Relaxed structures: TaNb3CN3

In TaNb3CN3, every N atom was replaced by B, O or P. Each began in the structure of TaNb3CN3, and the atoms and the lattice relaxed within its symmetry.

TaNb3CO3 (R3m), held on the lattice of TaNb3CN3, relaxed in PBE (VASP):
{"group": "R3m", "cell": {"a": 3.142, "c": 30.756}, "sites": [["C", "3a", 0, 0, 0.0007], ["Nb", "3a", 0, 0, 0.1253], ["Nb", "3a", 0, 0, 0.6299], ["Nb", "3a", 0, 0, 0.8753], ["O", "3a", 0, 0, 0.2497], ["O", "3a", 0, 0, 0.4999], ["O", "3a", 0, 0, 0.7487], ["Ta", "3a", 0, 0, 0.3707]]}
